Relaxed structures: PbHgZnTe3

Hydrostatic pressure was applied to PbHgZnTe3. The atoms and the lattice relaxed at each pressure.

PbHgZnTe3 (I4mm), unstable to distortion according to a learned potential, relaxed in PBEsol (VASP):
{"group": "I4mm", "cell": {"a": 4.316, "c": 17.961}, "sites": [["Hg", "2a", 0, 0, 0.8364], ["Pb", "2a", 0, 0, 0.4978], ["Te", "2a", 0, 0, 0.0119], ["Te", "2a", 0, 0, 0.3203], ["Te", "2a", 0, 0, 0.667], ["Zn", "2a", 0, 0, 0.1666]]}

PbHgZnTe3 (I4mm), at 1 GPa, relaxed in r2SCAN (VASP):
{"group": "I4mm", "cell": {"a": 4.35, "c": 18.081}, "sites": [["Hg", "2a", 0, 0, 0.8358], ["Pb", "2a", 0, 0, 0.4985], ["Te", "2a", 0, 0, 0.0123], ["Te", "2a", 0, 0, 0.32], ["Te", "2a", 0, 0, 0.6663], ["Zn", "2a", 0, 0, 0.1672]]}

PbHgZnTe3 (I4mm), at 1 GPa, relaxed in PBEsol (VASP):
{"group": "I4mm", "cell": {"a": 4.288, "c": 17.855}, "sites": [["Hg", "2a", 0, 0, 0.8368], ["Pb", "2a", 0, 0, 0.4975], ["Te", "2a", 0, 0, 0.0116], ["Te", "2a", 0, 0, 0.3205], ["Te", "2a", 0, 0, 0.6671], ["Zn", "2a", 0, 0, 0.1666]]}

PbHgZnTe3 (I4mm), at 2 GPa, relaxed in r2SCAN (VASP):
{"group": "I4mm", "cell": {"a": 4.322, "c": 17.979}, "sites": [["Hg", "2a", 0, 0, 0.8362], ["Pb", "2a", 0, 0, 0.498], ["Te", "2a", 0, 0, 0.012], ["Te", "2a", 0, 0, 0.3202], ["Te", "2a", 0, 0, 0.6664], ["Zn", "2a", 0, 0, 0.1671]]}

PbHgZnTe3 (I4mm), at 2 GPa, relaxed in PBEsol (VASP):
{"group": "I4mm", "cell": {"a": 4.262, "c": 17.763}, "sites": [["Hg", "2a", 0, 0, 0.8371], ["Pb", "2a", 0, 0, 0.4971], ["Te", "2a", 0, 0, 0.0115], ["Te", "2a", 0, 0, 0.3205], ["Te", "2a", 0, 0, 0.6672], ["Zn", "2a", 0, 0, 0.1666]]}

PbHgZnTe3 (I4mm), at 3 GPa, relaxed in r2SCAN (VASP):
{"group": "I4mm", "cell": {"a": 4.296, "c": 17.886}, "sites": [["Hg", "2a", 0, 0, 0.8366], ["Pb", "2a", 0, 0, 0.4977], ["Te", "2a", 0, 0, 0.0117], ["Te", "2a", 0, 0, 0.3204], ["Te", "2a", 0, 0, 0.6666], ["Zn", "2a", 0, 0, 0.167]]}

PbHgZnTe3 (I4mm), at 3 GPa, relaxed in PBEsol (VASP):
{"group": "I4mm", "cell": {"a": 4.239, "c": 17.677}, "sites": [["Hg", "2a", 0, 0, 0.8374], ["Pb", "2a", 0, 0, 0.4968], ["Te", "2a", 0, 0, 0.0114], ["Te", "2a", 0, 0, 0.3206], ["Te", "2a", 0, 0, 0.6673], ["Zn", "2a", 0, 0, 0.1665]]}

PbHgZnTe3 (I4mm), at 4 GPa, relaxed in r2SCAN (VASP):
{"group": "I4mm", "cell": {"a": 4.272, "c": 17.801}, "sites": [["Hg", "2a", 0, 0, 0.8369], ["Pb", "2a", 0, 0, 0.4974], ["Te", "2a", 0, 0, 0.0116], ["Te", "2a", 0, 0, 0.3205], ["Te", "2a", 0, 0, 0.6667], ["Zn", "2a", 0, 0, 0.1669]]}

PbHgZnTe3 (I4mm), at 4 GPa, relaxed in PBEsol (VASP):
{"group": "I4mm", "cell": {"a": 4.217, "c": 17.598}, "sites": [["Hg", "2a", 0, 0, 0.8376], ["Pb", "2a", 0, 0, 0.4966], ["Te", "2a", 0, 0, 0.0114], ["Te", "2a", 0, 0, 0.3206], ["Te", "2a", 0, 0, 0.6673], ["Zn", "2a", 0, 0, 0.1665]]}
